Relaxed structures: SrCa2Zn2

Films of SrCa2Zn2 with (100) faces were cut to different thicknesses. Each has the bulk's composition, and bare surfaces. Indices refer to the conventional cell of the ordered crystal (I4/mmm). The in-plane lattice was held at the bulk's, and all atoms relaxed.

The (100) surface of SrCa2Zn2 (I4/mmm), 4.9 Å film, relaxed in r2SCAN:
10
Lattice="12.8207 0 0 0 4.9704 0 0 0 15.4551" pbc="T T F"
Sr 6.41 2.485 5.857
Ca 2.394 0 6.545
Ca 10.426 0 6.545
Zn 5.213 0 7.598
Zn 7.608 0 7.598
Zn 1.197 2.485 7.857
Zn 11.623 2.485 7.857
Ca 4.016 2.485 8.91
Ca 8.805 2.485 8.91
Sr 0 0 9.598

The (100) surface of SrCa2Zn2 (I4/mmm), 4.9 Å film, relaxed in PBEsol:
10
Lattice="12.6313 0 0 0 4.9102 0 0 0 15.4551" pbc="T T F"
Sr 6.316 2.455 5.937
Ca 2.382 0 6.52
Ca 10.25 0 6.52
Zn 5.117 0 7.648
Zn 7.514 0 7.648
Zn 1.199 2.455 7.807
Zn 11.433 2.455 7.807
Ca 3.934 2.455 8.935
Ca 8.697 2.455 8.935
Sr 0 0 9.518

The (100) surface of SrCa2Zn2 (I4/mmm), 7.4 Å film, relaxed in r2SCAN:
15
Lattice="12.8207 0 0 0 4.9704 0 0 0 17.9101" pbc="T T F"
Ca 2.957 0 6.279
Ca 9.864 0 6.279
Zn 1.203 2.485 6.894
Sr 6.41 2.485 6.866
Zn 11.618 2.485 6.894
Sr 0 0 8.955
Zn 5.145 0 8.955
Zn 7.675 0 8.955
Ca 3.327 2.485 8.955
Ca 9.494 2.485 8.955
Zn 1.203 2.485 11.017
Sr 6.41 2.485 11.044
Zn 11.618 2.485 11.017
Ca 2.957 0 11.631
Ca 9.864 0 11.631

The (100) surface of SrCa2Zn2 (I4/mmm), 7.4 Å film, relaxed in PBEsol:
15
Lattice="12.6313 0 0 0 4.9102 0 0 0 17.9101" pbc="T T F"
Ca 2.968 0 6.323
Ca 9.664 0 6.323
Zn 1.204 2.455 6.891
Sr 6.316 2.455 6.916
Zn 11.427 2.455 6.891
Sr 0 0 8.955
Zn 5.051 0 8.955
Zn 7.58 0 8.955
Ca 3.265 2.455 8.955
Ca 9.366 2.455 8.955
Zn 1.204 2.455 11.019
Sr 6.316 2.455 10.995
Zn 11.427 2.455 11.019
Ca 2.968 0 11.587
Ca 9.664 0 11.587

The (100) surface of SrCa2Zn2 (I4/mmm), 9.8 Å film, relaxed in r2SCAN:
20
Lattice="12.8207 0 0 0 4.9704 0 0 0 20.3652" pbc="T T F"
Ca 2.917 0 6.266
Ca 9.904 0 6.266
Sr 6.41 2.485 6.799
Zn 1.198 2.485 6.885
Zn 11.623 2.485 6.885
Zn 5.136 0 8.748
Zn 7.685 0 8.748
Ca 3.252 2.485 8.947
Ca 9.568 2.485 8.947
Sr 0 0 9.074
Sr 6.41 2.485 11.291
Ca 3.158 0 11.419
Ca 9.663 0 11.419
Zn 1.274 2.485 11.618
Zn 11.546 2.485 11.618
Zn 5.213 0 13.48
Zn 7.608 0 13.48
Sr 0 0 13.566
Ca 3.494 2.485 14.099
Ca 9.327 2.485 14.099

The (100) surface of SrCa2Zn2 (I4/mmm), 9.8 Å film, relaxed in PBEsol:
20
Lattice="12.6313 0 0 0 4.9102 0 0 0 20.3652" pbc="T T F"
Ca 2.936 0 6.321
Ca 9.696 0 6.321
Zn 1.202 2.455 6.889
Sr 6.316 2.455 6.875
Zn 11.429 2.455 6.889
Zn 5.047 0 8.787
Zn 7.584 0 8.787
Ca 3.194 2.455 8.969
Ca 9.437 2.455 8.969
Sr 0 0 9.057
Sr 6.316 2.455 11.308
Ca 3.121 0 11.396
Ca 9.51 0 11.396
Zn 1.269 2.455 11.578
Zn 11.363 2.455 11.578
Sr 0 0 13.49
Zn 5.114 0 13.476
Zn 7.518 0 13.476
Ca 3.38 2.455 14.044
Ca 9.251 2.455 14.044
